Relaxed structures: Pd2Cl5F3

Biaxial strain was applied to Pd2Cl5F3 in the (001) plane. Positive strain is tensile. Indices refer to the conventional cell of the ordered crystal (Cm). The atoms and the rest of the lattice relaxed, so that the only stress is the imposed one.

Pd2Cl5F3 (Cm), relaxed in WC (SIESTA):
{"group": "Cm", "cell": {"a": 9.38, "b": 7.735, "c": 6.768, "beta": 130.95}, "sites": [["Cl", "2a", 0.3244, 0, 0.3138], ["Cl", "4b", 0.4955, 0.2895, 0.2496], ["Cl", "4b", 0.4998, 0.3034, 0.7438], ["F", "2a", 0.1719, 0.5, 0.1408], ["F", "2a", 0.2108, 0.5, 0.7509], ["F", "2a", 0.297, 0, 0.7584], ["Pd", "2a", 0.0017, 0, 0.0248], ["Pd", "2a", 0.0036, 0.5, 0.7707]]}

Pd2Cl5F3 (Cm), -1.2% biaxial strain in the (001) plane, relaxed in r2SCAN (our DFT code):
{"group": "Cm", "cell": {"a": 9.467, "b": 7.63, "c": 7.043, "beta": 131.39}, "sites": [["Cl", "2a", 0.3239, 0, 0.322], ["Cl", "4b", 0.496, 0.2878, 0.2426], ["Cl", "4b", 0.4995, 0.3048, 0.7509], ["F", "2a", 0.167, 0.5, 0.1228], ["F", "2a", 0.2149, 0.5, 0.7632], ["F", "2a", 0.2976, 0, 0.753], ["Pd", "2a", 0.0023, 0.5, 0.7682], ["Pd", "2a", 0.0032, 0, 0.0296]]}

Pd2Cl5F3 (Cm), -1.2% biaxial strain in the (001) plane, relaxed in PBEsol (our DFT code):
{"group": "Cm", "cell": {"a": 9.355, "b": 7.544, "c": 6.934, "beta": 130.89}, "sites": [["Cl", "2a", 0.3261, 0, 0.3228], ["Cl", "4b", 0.0007, 0.193, 0.7501], ["Cl", "4b", 0.4947, 0.2868, 0.2458], ["F", "2a", 0.1666, 0.5, 0.1243], ["F", "2a", 0.2148, 0.5, 0.7592], ["F", "2a", 0.2946, 0, 0.7507], ["Pd", "2a", 0.0019, 0.5, 0.7661], ["Pd", "2a", 0.005, 0, 0.0309]]}

Pd2Cl5F3 (Cm), -1.2% biaxial strain in the (001) plane, relaxed in WC (SIESTA):
{"group": "Cm", "cell": {"a": 9.266, "b": 7.642, "c": 6.813, "beta": 130.37}, "sites": [["Cl", "2a", 0.3276, 0, 0.3189], ["Cl", "4b", 0.0016, 0.1948, 0.7454], ["Cl", "4b", 0.4943, 0.2879, 0.2487], ["F", "2a", 0.1681, 0.5, 0.1336], ["F", "2a", 0.2132, 0.5, 0.7529], ["F", "2a", 0.2928, 0, 0.7555], ["Pd", "2a", 0.0025, 0.5, 0.7692], ["Pd", "2a", 0.0041, 0, 0.0276]]}

Pd2Cl5F3 (Cm), -2.4% biaxial strain in the (001) plane, relaxed in r2SCAN (our DFT code):
{"group": "Cm", "cell": {"a": 9.352, "b": 7.537, "c": 7.084, "beta": 130.87}, "sites": [["Cl", "2a", 0.3273, 0, 0.3268], ["Cl", "4b", 0.0008, 0.1933, 0.7521], ["Cl", "4b", 0.4954, 0.2861, 0.2424], ["F", "2a", 0.1632, 0.5, 0.1163], ["F", "2a", 0.2172, 0.5, 0.7652], ["F", "2a", 0.293, 0, 0.7495], ["Pd", "2a", 0.0011, 0.5, 0.7668], ["Pd", "2a", 0.0057, 0, 0.0324]]}

Pd2Cl5F3 (Cm), -2.4% biaxial strain in the (001) plane, relaxed in PBEsol (our DFT code):
{"group": "Cm", "cell": {"a": 9.242, "b": 7.453, "c": 6.98, "beta": 130.36}, "sites": [["Cl", "2a", 0.3295, 0, 0.3277], ["Cl", "4b", 0.0022, 0.1911, 0.7514], ["Cl", "4b", 0.494, 0.2851, 0.2457], ["F", "2a", 0.1625, 0.5, 0.1173], ["F", "2a", 0.2174, 0.5, 0.7614], ["F", "2a", 0.29, 0, 0.7471], ["Pd", "2a", 0.0008, 0.5, 0.7645], ["Pd", "2a", 0.0076, 0, 0.0339]]}

Pd2Cl5F3 (Cm), -2.4% biaxial strain in the (001) plane, relaxed in WC (SIESTA):
{"group": "Cm", "cell": {"a": 9.153, "b": 7.549, "c": 6.867, "beta": 129.79}, "sites": [["Cl", "2a", 0.3308, 0, 0.3243], ["Cl", "4b", 0.0032, 0.193, 0.747], ["Cl", "4b", 0.4934, 0.2862, 0.2481], ["F", "2a", 0.1639, 0.5, 0.1259], ["F", "2a", 0.2159, 0.5, 0.7552], ["F", "2a", 0.2883, 0, 0.7521], ["Pd", "2a", 0.0013, 0.5, 0.7675], ["Pd", "2a", 0.0066, 0, 0.0308]]}

Pd2Cl5F3 (Cm), -3.6% biaxial strain in the (001) plane, relaxed in r2SCAN (our DFT code):
{"group": "Cm", "cell": {"a": 9.238, "b": 7.444, "c": 7.131, "beta": 130.34}, "sites": [["Cl", "2a", 0.001, 0, 0.3318], ["Cl", "4b", 0.2473, 0.2157, 0.2422], ["Cl", "4b", 0.2513, 0.3086, 0.7533], ["F", "2a", 0.0478, 0, 0.7674], ["F", "2a", 0.4502, 0, 0.1094], ["F", "2a", 0.4575, 0, 0.7457], ["Pd", "2a", 0.027, 0, 0.0354], ["Pd", "2a", 0.2654, 0, 0.7652]]}

Pd2Cl5F3 (Cm), -3.6% biaxial strain in the (001) plane, relaxed in PBEsol (our DFT code):
{"group": "Cm", "cell": {"a": 9.128, "b": 7.361, "c": 7.034, "beta": 129.85}, "sites": [["Cl", "2a", 0.167, 0.5, 0.6673], ["Cl", "4b", 0.0065, 0.2165, 0.7544], ["Cl", "4b", 0.4965, 0.3108, 0.2474], ["F", "2a", 0.2149, 0.5, 0.257], ["F", "2a", 0.2799, 0, 0.2361], ["F", "2a", 0.3418, 0, 0.8899], ["Pd", "2a", 0.0005, 0.5, 0.2372], ["Pd", "2a", 0.4897, 0.5, 0.9631]]}

Pd2Cl5F3 (Cm), -3.6% biaxial strain in the (001) plane, relaxed in WC (SIESTA):
{"group": "Cm", "cell": {"a": 9.04, "b": 7.456, "c": 6.926, "beta": 129.24}, "sites": [["Cl", "2a", 0.3342, 0, 0.3296], ["Cl", "4b", 0.0046, 0.1911, 0.7484], ["Cl", "4b", 0.4929, 0.2845, 0.2478], ["F", "2a", 0.1599, 0.5, 0.1182], ["F", "2a", 0.2184, 0.5, 0.7575], ["F", "2a", 0.2836, 0, 0.7487], ["Pd", "2a", 0.0092, 0, 0.0337], ["Pd", "2a", 0.4998, 0, 0.7657]]}

Pd2Cl5F3 (Cm), -3.6% biaxial strain in the (001) plane, other dimensions held, relaxed in r2SCAN (our DFT code):
{"group": "Cm", "cell": {"a": 9.237, "b": 7.444, "c": 6.901, "beta": 130.93}, "sites": [["Cl", "2a", 0.1729, 0.5, 0.6774], ["Cl", "4b", 0.0006, 0.1923, 0.2553], ["Cl", "4b", 0.0039, 0.2156, 0.7532], ["F", "2a", 0.2063, 0.5, 0.2424], ["F", "2a", 0.2861, 0, 0.2431], ["F", "2a", 0.3316, 0, 0.8717], ["Pd", "2a", 0.4954, 0.5, 0.9707], ["Pd", "2a", 0.4988, 0, 0.2316]]}

Pd2Cl5F3 (Cm), -3.6% biaxial strain in the (001) plane, other dimensions held, relaxed in PBEsol (our DFT code):
{"group": "Cm", "cell": {"a": 9.128, "b": 7.361, "c": 6.786, "beta": 130.4}, "sites": [["Cl", "2a", 0.1707, 0.5, 0.6772], ["Cl", "4b", 0.0056, 0.2166, 0.7497], ["Cl", "4b", 0.4994, 0.3097, 0.2572], ["F", "2a", 0.209, 0.5, 0.2441], ["F", "2a", 0.2856, 0, 0.2468], ["F", "2a", 0.3323, 0, 0.8695], ["Pd", "2a", 0.4935, 0.5, 0.9692], ["Pd", "2a", 0.4988, 0, 0.2334]]}

Pd2Cl5F3 (Cm), -3.6% biaxial strain in the (001) plane, other dimensions held, relaxed in WC (SIESTA):
{"group": "Cm", "cell": {"a": 9.042, "b": 7.456, "c": 6.663, "beta": 129.88}, "sites": [["Cl", "2a", 0.1699, 0.5, 0.6812], ["Cl", "4b", 0.0053, 0.2161, 0.7477], ["Cl", "4b", 0.499, 0.3079, 0.2626], ["F", "2a", 0.2101, 0.5, 0.236], ["F", "2a", 0.2883, 0, 0.2545], ["F", "2a", 0.3293, 0, 0.8585], ["Pd", "2a", 0.4951, 0.5, 0.9737], ["Pd", "2a", 0.4986, 0, 0.2296]]}
